Relaxed structures: Ge2Bi2S2Te3

Biaxial strain was applied to Ge2Bi2S2Te3 in the (0001) plane. Positive strain is tensile. Indices refer to the conventional cell of the ordered crystal (R3m). The atoms and the rest of the lattice relaxed, so that the only stress is the imposed one.

Ge2Bi2S2Te3 (R3m), relaxed in rev-vdW-DF2 (VASP):
{"group": "R3m", "cell": {"a": 4.151, "c": 51.746}, "sites": [["Bi", "3a", 0, 0, 0.3185], ["Bi", "3a", 0, 0, 0.9012], ["Ge", "3a", 0, 0, 0.083], ["Ge", "3a", 0, 0, 0.4887], ["S", "3a", 0, 0, 0.0109], ["S", "3a", 0, 0, 0.3975], ["Te", "3a", 0, 0, 0.1976], ["Te", "3a", 0, 0, 0.6091], ["Te", "3a", 0, 0, 0.7934]]}

Ge2Bi2S2Te3 (R3m), -1.6% biaxial strain in the (0001) plane, relaxed in r2SCAN+rVV10 (VASP):
{"group": "R3m", "cell": {"a": 4.064, "c": 52.579}, "sites": [["Bi", "3a", 0, 0, 0.0991], ["Bi", "3a", 0, 0, 0.6823], ["Ge", "3a", 0, 0, 0.5115], ["Ge", "3a", 0, 0, 0.9162], ["S", "3a", 0, 0, 0.6017], ["S", "3a", 0, 0, 0.9896], ["Te", "3a", 0, 0, 0.2062], ["Te", "3a", 0, 0, 0.3912], ["Te", "3a", 0, 0, 0.8022]]}

Ge2Bi2S2Te3 (R3m), -1.6% biaxial strain in the (0001) plane, relaxed in rev-vdW-DF2 (VASP):
{"group": "R3m", "cell": {"a": 4.085, "c": 52.618}, "sites": [["Bi", "3a", 0, 0, 0.318], ["Bi", "3a", 0, 0, 0.9011], ["Ge", "3a", 0, 0, 0.0836], ["Ge", "3a", 0, 0, 0.4888], ["S", "3a", 0, 0, 0.0109], ["S", "3a", 0, 0, 0.3977], ["Te", "3a", 0, 0, 0.1976], ["Te", "3a", 0, 0, 0.6088], ["Te", "3a", 0, 0, 0.7935]]}

Ge2Bi2S2Te3 (R3m), -0.8% biaxial strain in the (0001) plane, relaxed in r2SCAN+rVV10 (VASP):
{"group": "R3m", "cell": {"a": 4.097, "c": 52.177}, "sites": [["Bi", "3a", 0, 0, 0.3179], ["Bi", "3a", 0, 0, 0.9009], ["Ge", "3a", 0, 0, 0.0836], ["Ge", "3a", 0, 0, 0.4885], ["S", "3a", 0, 0, 0.0103], ["S", "3a", 0, 0, 0.3983], ["Te", "3a", 0, 0, 0.1978], ["Te", "3a", 0, 0, 0.6088], ["Te", "3a", 0, 0, 0.7938]]}

Ge2Bi2S2Te3 (R3m), -0.8% biaxial strain in the (0001) plane, relaxed in rev-vdW-DF2 (VASP):
{"group": "R3m", "cell": {"a": 4.118, "c": 52.19}, "sites": [["Bi", "3a", 0, 0, 0.0989], ["Bi", "3a", 0, 0, 0.6818], ["Ge", "3a", 0, 0, 0.5112], ["Ge", "3a", 0, 0, 0.9167], ["S", "3a", 0, 0, 0.6024], ["S", "3a", 0, 0, 0.9891], ["Te", "3a", 0, 0, 0.2065], ["Te", "3a", 0, 0, 0.3911], ["Te", "3a", 0, 0, 0.8024]]}

Ge2Bi2S2Te3 (R3m), +0.8% biaxial strain in the (0001) plane, relaxed in r2SCAN+rVV10 (VASP):
{"group": "R3m", "cell": {"a": 4.163, "c": 51.315}, "sites": [["Bi", "3a", 0, 0, 0.3185], ["Bi", "3a", 0, 0, 0.9011], ["Ge", "3a", 0, 0, 0.0829], ["Ge", "3a", 0, 0, 0.4884], ["S", "3a", 0, 0, 0.0104], ["S", "3a", 0, 0, 0.398], ["Te", "3a", 0, 0, 0.1979], ["Te", "3a", 0, 0, 0.6091], ["Te", "3a", 0, 0, 0.7937]]}

Ge2Bi2S2Te3 (R3m), +0.8% biaxial strain in the (0001) plane, relaxed in rev-vdW-DF2 (VASP):
{"group": "R3m", "cell": {"a": 4.185, "c": 51.274}, "sites": [["Bi", "3a", 0, 0, 0.0987], ["Bi", "3a", 0, 0, 0.6811], ["Ge", "3a", 0, 0, 0.5114], ["Ge", "3a", 0, 0, 0.9174], ["S", "3a", 0, 0, 0.6027], ["S", "3a", 0, 0, 0.989], ["Te", "3a", 0, 0, 0.2067], ["Te", "3a", 0, 0, 0.3907], ["Te", "3a", 0, 0, 0.8023]]}

Ge2Bi2S2Te3 (R3m), +1.6% biaxial strain in the (0001) plane, relaxed in r2SCAN+rVV10 (VASP):
{"group": "R3m", "cell": {"a": 4.196, "c": 50.823}, "sites": [["Bi", "3a", 0, 0, 0.3189], ["Bi", "3a", 0, 0, 0.9013], ["Ge", "3a", 0, 0, 0.0824], ["Ge", "3a", 0, 0, 0.4883], ["S", "3a", 0, 0, 0.0105], ["S", "3a", 0, 0, 0.3977], ["Te", "3a", 0, 0, 0.198], ["Te", "3a", 0, 0, 0.6093], ["Te", "3a", 0, 0, 0.7935]]}

Ge2Bi2S2Te3 (R3m), +1.6% biaxial strain in the (0001) plane, relaxed in rev-vdW-DF2 (VASP):
{"group": "R3m", "cell": {"a": 4.218, "c": 50.725}, "sites": [["Bi", "3a", 0, 0, 0.0985], ["Bi", "3a", 0, 0, 0.6806], ["Ge", "3a", 0, 0, 0.5116], ["Ge", "3a", 0, 0, 0.9179], ["S", "3a", 0, 0, 0.603], ["S", "3a", 0, 0, 0.9887], ["Te", "3a", 0, 0, 0.2069], ["Te", "3a", 0, 0, 0.3905], ["Te", "3a", 0, 0, 0.8022]]}

Ge2Bi2S2Te3 (R3m), +1.6% biaxial strain in the (0001) plane, other dimensions held, relaxed in r2SCAN+rVV10 (VASP):
{"group": "R3m", "cell": {"a": 4.196, "c": 51.756}, "sites": [["Bi", "3a", 0, 0, 0.3179], ["Bi", "3a", 0, 0, 0.9013], ["Ge", "3a", 0, 0, 0.0828], ["Ge", "3a", 0, 0, 0.4886], ["S", "3a", 0, 0, 0.0093], ["S", "3a", 0, 0, 0.3983], ["Te", "3a", 0, 0, 0.1986], ["Te", "3a", 0, 0, 0.6089], ["Te", "3a", 0, 0, 0.7943]]}

Ge2Bi2S2Te3 (R3m), +1.6% biaxial strain in the (0001) plane, other dimensions held, relaxed in rev-vdW-DF2 (VASP):
{"group": "R3m", "cell": {"a": 4.218, "c": 51.748}, "sites": [["Bi", "3a", 0, 0, 0.0986], ["Bi", "3a", 0, 0, 0.6818], ["Ge", "3a", 0, 0, 0.5112], ["Ge", "3a", 0, 0, 0.9173], ["S", "3a", 0, 0, 0.6023], ["S", "3a", 0, 0, 0.9901], ["Te", "3a", 0, 0, 0.2061], ["Te", "3a", 0, 0, 0.391], ["Te", "3a", 0, 0, 0.8016]]}
